Crystal record: TaAuAl (P-62m)

This crystal was derived from TaIrAl (P-62m) by replacing Ir by Au.

Structure relaxed by r2SCAN in our DFT code. Also run on that structure: the hybrid HSE06 (our DFT code). Relaxed separately: PBEsol (our DFT code) and the machine-learned potential SevenNet-0.

Computing times, on virtual CPUs of a shared AMD EPYC server
Method | k-points | One run
r2SCAN (our DFT code) | 5×5×10 | 71 s on 1 CPU
PBEsol (our DFT code) | 5×5×10 | 38 s on 1 CPU
MS1 (VASP) | 5×5×10 | not given
r2SCAN+rVV10 (our DFT code) | 5×5×10 | 1.7 min on 2 CPUs
HSE06 (our DFT code) | 5×5×10 | 3.2 min on 6 CPUs
SevenNet-0 | n/a | under 1 s on 1 CPU
One run is the wall time to compute the 9-atom cell from scratch, at fixed geometry with those k-points, plus any analysis of its bands, orbitals and charges, which differs between methods.

HSE06 tends to make a metal's bands too wide and its moments too large, so a GGA is often nearer to measurement. The density of states is a broadened average over interpolated bands, and can be 20% or more from the value at the Fermi level itself.

Property | r2SCAN | HSE06 | PBEsol | SevenNet-0
Formation energy (eV/atom) | −0.108 | n/a | −0.123 | −0.240
Volume per atom (Å³) | 16.82 | n/a | 16.60 | 16.92
Bulk modulus (GPa) | n/a | n/a | 180 | 144
Density of states at E_F (states/eV per atom) | 0.59 | 0.43 | 0.66 | n/a
Shear modulus (GPa) | n/a | n/a | 50 | 17
Debye temperature from elasticity (K) | n/a | n/a | 253 | 151
Highest phonon at Γ (cm⁻¹) | n/a | n/a | 290 | 299

It has no band gap in r2SCAN, and the states at the Fermi level are mainly Ta d. It has none in HSE06 either.

At 0 K, PBEsol finds an imaginary vibration in a supercell of 180 atoms, which may only come from too few k-points.

The crystal is hexagonal (P-62m). Its primitive cell in POSCAR format:
TaAuAl
1.0
7.5694 0 0
-3.7847 6.5553 0
0 0 3.0511
Al Ta Au
3 3 3
Direct
0.7053 0 0.5
0.2947 0.2947 0.5
0 0.7053 0.5
0.3663 0 0
0.6337 0.6337 0
0 0.3663 0
0 0 0
0.3333 0.6667 0.5
0.6667 0.3333 0.5